Crystal record: BaZrPbO5 (C2/c)

This crystal was derived from BaZrGeO5 (C2/c) by replacing Ge by Pb.

Method
r2SCAN: meta-GGA DFT (VASP), gave the structure
HSE06: hybrid DFT (VASP), at the r2SCAN geometry
PBEsol: plane-wave DFT (VASP), relaxed for itself
MACE-MPA-0: machine-learned potential, relaxed for itself

Computing times, on virtual CPUs of a shared AMD EPYC server
Method | k-points | One run
r2SCAN (VASP) | 5×5×4 | 4.3 min on 16 CPUs
PBEsol (VASP) | 5×5×4 | 3.6 min on 8 CPUs
r2SCAN+rVV10 (VASP) | 5×5×4 | 9.4 min on 4 CPUs
HLE17 (VASP) | 5×5×4 | 16 min on 4 CPUs
HSE06 (VASP) | 3×3×2 | 14 min on 16 CPUs
N12-SX (VASP) | 3×3×2 | 17 min on 16 CPUs
MACE-MPA-0 | n/a | under 1 s on 1 CPU
One run is the wall time to compute the 16-atom cell from scratch, at fixed geometry with those k-points, plus any analysis of its bands, orbitals and charges, which differs between methods.

Spin-orbit coupling is left out of the properties listed below, though the crystal holds Pb. Optical values are for the mean permittivity over polarisations, from direct transitions, broadened by 0.1 eV or more, and lack excitons, local fields and phonons. They have a k-mesh of their own (8×8×6), which can leave them a few per cent off. For HSE06 they come from the transitions of r2SCAN, all moved by the difference between the direct gaps, which can jump by a few tenths of an eV where that gap changes its k-point or its bands. The onset of absorption is not the band gap. In tests on known crystals, it was typically 23% too low in PBEsol and 8% too low in r2SCAN, but 9% too high with the hybrid HSE06. In tests on transparent crystals, the index at 589 nm was typically 11% too high in PBEsol and 6% too high in r2SCAN, and 3 or 4% off with the hybrid HSE06.

Properties
Property | Method and value
Band gap (eV) | r2SCAN gives 1.61, HSE06 gives 2.67, PBEsol gives 1.13
Formation energy (eV/atom) | r2SCAN gives −2.557, PBEsol gives −2.386, MACE-MPA-0 gives −2.416
Volume per atom (Å³) | r2SCAN gives 16.73, PBEsol gives 16.51, MACE-MPA-0 gives 17.38
Onset of strong absorption (10 per μm), in eV | r2SCAN gives 2.60, HSE06 gives 3.55, PBEsol gives 2.18
Reflectance at 589 nm (%) | r2SCAN gives 18.1, HSE06 gives 13.2, PBEsol gives 23.2
Refractive index at 589 nm | r2SCAN gives 2.47, HSE06 gives 2.14, PBEsol gives 2.80

In r2SCAN the gap is direct; the valence edge is mainly O p; the conduction edge is mainly O p and Pb s.

Stability
At 0 K, MACE-MPA-0 finds it unstable against strain.

Structure
The crystal is monoclinic, C2/c (No. 15), with a = 7.319 Å, b = 10.053 Å, c = 7.850 Å, β = 112.0°. Its sites are O 4e (0, 0.0599, 3/4), 8f (0.101, 0.1974, 0.089), 8f (0.300, 0.0576, 0.566); Pb 4e (0, 0.3156, 1/4); Zr 4a (0, 0, 0); Ba 4e (0, 0.6754, 1/4). Ba has 7 O at 2.66 to 2.85 Å; Zr has 6 O at 2.05 to 2.14 Å; Pb has 4 O at 2.07 Å.